Relaxed structures: Cs2TeOF4

One point defect at a time was put into Cs2TeOF4: Cs vacancy (5-fold site); Cs vacancy (12-fold site); O interstitial. The perfect cell has 32 atoms. Its lattice was held, and the atoms relaxed.

A neutral Cs vacancy (5-fold site) in Cs2TeOF4 (Cmcm), 32-atom cell, spin-polarized, relaxed in r2SCAN:
31
Lattice="3.3501 -7.2391 0 6.7002 0 7.2322 -6.7002 0 7.2322" pbc="T T T"
Cs 3.34 -3.484 1.902
Cs -0.027 -0.782 2.008
F 1.437 -5.74 3.237
F 5.252 -5.634 3.225
F 1.976 -1.586 3.94
F -1.948 -1.9 3.957
Cs 0.206 -3.77 5.424
Cs 6.588 -3.742 5.424
O 3.469 -3.207 5.424
Te -3.384 -1.664 5.424
Te 3.391 -1.395 5.424
F -1.948 -1.9 6.891
F -4.876 -1.556 6.882
F 1.976 -1.586 6.909
F 4.882 -1.428 6.871
F -1.492 -5.673 7.635
F 1.437 -5.74 7.612
F 8.179 -5.66 7.638
F 5.252 -5.634 7.624
Cs -0.027 -0.782 8.84
Cs 3.34 -3.484 8.946
Te -0.005 -5.631 9.037
Te 6.695 -5.631 9.043
O 0.027 -3.839 8.993
O 6.727 -3.839 9.087
F 1.479 -5.66 10.442
F 5.209 -5.673 10.446
F 1.824 -1.556 11.198
F -1.818 -1.428 11.21
Cs 3.38 -6.424 12.656
O 3.11 -3.461 12.656

A neutral Cs vacancy (5-fold site) in Cs2TeOF4 (Cmcm), 32-atom cell, spin-polarized, relaxed in PBEsol:
31
Lattice="3.3347 -7.3269 0 6.6694 0 7.1808 -6.6694 0 7.1808" pbc="T T T"
O 0.056 -3.851 1.864
Cs 3.326 -3.563 1.943
Cs -0.04 -0.799 2.019
F 1.467 -5.801 3.247
F 5.212 -5.666 3.194
F -1.958 -1.976 3.915
F 1.954 -1.618 3.894
Cs 0.274 -3.819 5.386
Cs 6.512 -3.803 5.386
O 3.468 -3.276 5.386
Te -3.401 -1.775 5.386
Te 3.394 -1.462 5.386
F -4.867 -1.52 6.834
F 4.9 -1.456 6.834
F -1.958 -1.976 6.856
F 1.954 -1.618 6.877
F 1.467 -5.801 7.524
F -1.487 -5.693 7.526
F 5.212 -5.666 7.578
F 8.156 -5.722 7.582
Cs 3.326 -3.563 8.828
Cs -0.04 -0.799 8.752
Te 0.002 -5.654 8.948
O 0.056 -3.851 8.908
Te 6.671 -5.654 9.004
F 1.487 -5.722 10.37
F 5.183 -5.693 10.426
F -1.769 -1.456 11.118
F 1.802 -1.52 11.118
Cs 3.339 -6.481 12.566
O 2.992 -3.56 12.566

A neutral Cs vacancy (12-fold site) in Cs2TeOF4 (Cmcm), 32-atom cell, spin-polarized, relaxed in r2SCAN:
31
Lattice="3.3501 -7.2391 0 6.7002 0 7.2322 -6.7002 0 7.2322" pbc="T T T"
Cs -0.023 -0.934 1.785
Cs 3.375 -3.503 2.007
O -0.129 -3.97 2.18
F 5.06 -5.807 2.805
F 1.63 -5.662 3.392
F 1.776 -1.522 3.983
F -2.096 -1.246 4.044
Cs 3.751 -6.106 5.424
Cs 0.104 -3.781 5.424
O -3.082 -3.425 5.424
O 3.303 -3.242 5.424
Te -3.435 -1.687 5.424
Te 3.289 -1.448 5.424
F -4.819 -1.719 6.809
F -2.096 -1.246 6.804
F 1.776 -1.522 6.866
F 4.717 -1.426 6.917
F -1.217 -6.022 7.194
F 1.63 -5.662 7.456
F 8.27 -5.503 7.847
F 5.06 -5.807 8.044
O -0.129 -3.97 8.668
Te 0.064 -5.754 8.81
Cs 3.375 -3.503 8.841
Cs -0.023 -0.934 9.064
Te 6.765 -5.754 9.271
F 1.57 -5.503 10.234
F 5.483 -6.022 10.887
F -1.984 -1.426 11.164
F 1.881 -1.719 11.271
Cs 3.054 -6.285 12.656

A neutral Cs vacancy (12-fold site) in Cs2TeOF4 (Cmcm), 32-atom cell, spin-polarized, relaxed in PBEsol:
31
Lattice="3.3347 -7.3269 0 6.6694 0 7.1808 -6.6694 0 7.1808" pbc="T T T"
Cs -0.015 -0.988 1.776
Cs 3.379 -3.577 2.019
O -0.187 -4 2.196
F 5.017 -5.923 2.757
F 1.646 -5.667 3.403
F 1.756 -1.585 3.944
F -2.101 -1.211 3.988
Cs 3.774 -6.15 5.386
Cs 0.112 -3.828 5.386
O -3.004 -3.455 5.386
O 3.331 -3.312 5.386
Te -3.425 -1.719 5.386
Te 3.278 -1.507 5.386
F -4.817 -1.797 6.79
F 1.756 -1.585 6.827
F -2.101 -1.211 6.784
F 4.698 -1.425 6.899
F -1.193 -6.124 7.085
F 1.646 -5.667 7.369
F 8.227 -5.525 7.792
F 5.017 -5.923 8.014
O -0.187 -4 8.575
Te 0.064 -5.788 8.712
Cs 3.379 -3.577 8.753
Cs -0.015 -0.988 8.995
Te 6.733 -5.788 9.239
F 1.558 -5.525 10.16
F 5.476 -6.124 10.867
F -1.971 -1.425 11.053
F 1.852 -1.797 11.162
Cs 3.004 -6.269 12.566

A neutral O interstitial in Cs2TeOF4 (Cmcm), 32-atom cell, relaxed in r2SCAN:
33
Lattice="3.3501 -7.2391 0 6.7002 0 7.2322 -6.7002 0 7.2322" pbc="T T T"
Cs -0.002 -0.831 1.8
F 1.672 -5.625 3.036
F 5.293 -5.624 3.368
F -1.915 -1.57 4.049
F 1.808 -1.573 3.988
O 0.024 -6.996 5.424
Cs 3.234 -6.345 5.424
Cs 0.049 -3.916 5.424
Cs 6.651 -3.725 5.424
O -3.327 -3.345 5.424
O 3.333 -3.309 5.424
Te -3.324 -1.546 5.424
Te 3.313 -1.509 5.424
F -4.736 -1.565 6.802
F -1.915 -1.57 6.8
F 1.808 -1.573 6.86
F 4.822 -1.542 6.87
F 5.293 -5.624 7.48
F 8.109 -5.61 7.482
F -1.674 -5.623 7.821
F 1.672 -5.625 7.813
Te 6.702 -5.66 8.977
O -0.002 -3.86 9.041
O 6.698 -3.86 9.039
Cs 3.358 -3.462 8.978
Cs -0.002 -0.831 9.048
Te 0.002 -5.66 9.103
Cs -3.342 -3.462 9.103
F 5.026 -5.623 10.259
F 1.408 -5.61 10.598
F -1.878 -1.542 11.21
F 1.965 -1.565 11.278
Cs 3.477 -6.331 12.656

A neutral O interstitial in Cs2TeOF4 (Cmcm), 32-atom cell, relaxed in PBEsol:
33
Lattice="3.3347 -7.3269 0 6.6694 0 7.1808 -6.6694 0 7.1808" pbc="T T T"
Cs -0.005 -0.87 1.775
F 1.664 -5.683 3.009
F 5.253 -5.656 3.399
F 1.77 -1.616 3.938
F -1.877 -1.597 3.999
O 0.025 -7.107 5.386
Cs 3.188 -6.404 5.386
Cs 0.059 -3.965 5.386
Cs 6.618 -3.742 5.386
O -3.283 -3.389 5.386
O 3.288 -3.393 5.386
Te -3.296 -1.579 5.386
Te 3.279 -1.583 5.386
F -4.72 -1.609 6.772
F -1.877 -1.597 6.772
F 1.77 -1.616 6.834
F 4.79 -1.593 6.844
F 5.253 -5.656 7.372
F 8.097 -5.64 7.378
F -1.666 -5.685 7.776
F 1.664 -5.683 7.762
Te 6.674 -5.68 8.875
O 6.668 -3.871 8.95
Cs 3.344 -3.537 8.911
O -0.002 -3.871 9.002
Cs -3.325 -3.537 9.041
Cs -0.005 -0.87 8.996
Te 0.004 -5.68 9.077
F 5.003 -5.685 10.176
F 1.428 -5.64 10.574
F -1.88 -1.593 11.108
F 1.95 -1.609 11.179
Cs 3.503 -6.352 12.566
